Relaxed structures: Fe2Co2PdPtMnNi

Hydrostatic pressure was applied to Fe2Co2PdPtMnNi. The atoms and the lattice relaxed at each pressure.

Fe2Co2PdPtMnNi (R3m), at 3 GPa, spin-polarized, relaxed in PBE:
{"group": "R3m", "cell": {"a": 2.683, "c": 49.177}, "sites": [["Co", "3a", 0, 0, 0.1249], ["Co", "3a", 0, 0, 0.6258], ["Fe", "3a", 0, 0, 0.497], ["Fe", "3a", 0, 0, 0.9979], ["Mn", "3a", 0, 0, 0.2526], ["Ni", "3a", 0, 0, 0.7526], ["Pd", "3a", 0, 0, 0.8743], ["Pt", "3a", 0, 0, 0.375]]}

Fe2Co2PdPtMnNi (R3m), at 6 GPa, spin-polarized, relaxed in PBE:
{"group": "R3m", "cell": {"a": 2.667, "c": 48.997}, "sites": [["Co", "3a", 0, 0, 0.1248], ["Co", "3a", 0, 0, 0.6257], ["Fe", "3a", 0, 0, 0.4971], ["Fe", "3a", 0, 0, 0.9979], ["Mn", "3a", 0, 0, 0.2526], ["Ni", "3a", 0, 0, 0.7526], ["Pd", "3a", 0, 0, 0.8743], ["Pt", "3a", 0, 0, 0.375]]}

Fe2Co2PdPtMnNi (R3m), at 12 GPa, spin-polarized, relaxed in PBE:
{"group": "R3m", "cell": {"a": 2.58, "c": 49.332}, "sites": [["Co", "3a", 0, 0, 0.1248], ["Co", "3a", 0, 0, 0.6238], ["Fe", "3a", 0, 0, 0.4981], ["Fe", "3a", 0, 0, 0.9977], ["Mn", "3a", 0, 0, 0.2525], ["Ni", "3a", 0, 0, 0.7527], ["Pd", "3a", 0, 0, 0.8754], ["Pt", "3a", 0, 0, 0.375]]}
